Relaxed structures: MgB2TiO6

In MgB2TiO6, one Ti atom in 4 was replaced by Al or Zr. All runs used one cell of 40 atoms, in which the atoms and the lattice relaxed.

MgB2TiO6 (R-3), relaxed in PBE (VASP):
{"group": "R-3", "cell": {"a": 4.691, "c": 14.764}, "sites": [["B", "6c", 0, 0, 0.2542], ["Mg", "3b", 0, 0, 0.5], ["O", "18f", 0.0184, 0.714, 0.7463], ["Ti", "3a", 0, 0, 0]]}

Al substituting for Ti in MgB2TiO6 (R-3), 1 in 4, spin-polarized, relaxed in PBE (VASP):
{"group": "R-3", "cell": {"a": 9.349, "c": 14.713}, "sites": [["Al", "3a", 0, 0, 0], ["B", "6c", 0, 0, 0.2533], ["B", "18f", 0.0044, 0.5033, 0.7448], ["Mg", "3b", 0, 0, 0.5], ["Mg", "9d", 0, 0.5, 0.5], ["O", "18f", 0.0082, 0.6516, 0.2539], ["O", "18f", 0.0094, 0.1524, 0.2531], ["O", "18f", 0.0152, 0.192, 0.5869], ["O", "18f", 0.0214, 0.8436, 0.0779], ["Ti", "9e", 0, 0.5, 0]]}

Zr substituting for Ti in MgB2TiO6 (R-3), 1 in 4, relaxed in PBE (VASP):
{"group": "R-3", "cell": {"a": 9.433, "c": 14.926}, "sites": [["B", "6c", 0, 0, 0.2559], ["B", "18f", 0.0048, 0.5005, 0.2519], ["Mg", "3b", 0, 0, 0.5], ["Mg", "9d", 0, 0.5, 0.5], ["O", "18f", 0.0094, 0.65, 0.2549], ["O", "18f", 0.01, 0.152, 0.255], ["O", "18f", 0.0115, 0.1862, 0.5868], ["O", "18f", 0.024, 0.8358, 0.0855], ["Ti", "9e", 0, 0.5, 0], ["Zr", "3a", 0, 0, 0]]}
